Relaxed structures: TaNb2WCo8

In TaNb2WCo8, the spins of the Co atoms were started parallel, alternating in sign from one plane of Co to the next, or absent. The atoms, the lattice and the sizes of the moments relaxed in each state.

TaNb2WCo8 (started in R3m), spins alternating (11-20) planes, relaxed in PBE (VASP):
{"group": "Cm", "cell": {"a": 8.195, "b": 4.731, "c": 8.201, "beta": 109.46}, "sites": [["Co", "2a", 0.0625, 0.5, 0.1883], ["Co", "2a", 0.0634, 0, 0.6903], ["Co", "2a", 0.3137, 0, 0.939], ["Co", "2a", 0.3138, 0.5, 0.4391], ["Co", "4b", 0.3123, 0.2498, 0.1873], ["Co", "4b", 0.3127, 0.2497, 0.6891], ["Nb", "2a", 0.0009, 0.5, 0.5028], ["Nb", "2a", 0.1208, 0, 0.3623], ["Ta", "2a", 0.128, 0.5, 0.8839], ["W", "2a", 0.4971, 0.5, 0.9914]]}

TaNb2WCo8 (R3m), no spin, relaxed in PBE (VASP):
{"group": "R3m", "cell": {"a": 4.731, "c": 23.196}, "sites": [["Co", "3a", 0, 0, 0.187], ["Co", "3a", 0, 0, 0.687], ["Co", "9b", 0.0005, 0.5002, 0.4368], ["Co", "9b", 0.1668, 0.3336, 0.2708], ["Nb", "3a", 0, 0, 0.499], ["Nb", "3a", 0, 0, 0.8793], ["Ta", "3a", 0, 0, 0.372], ["W", "3a", 0, 0, 0.003]]}
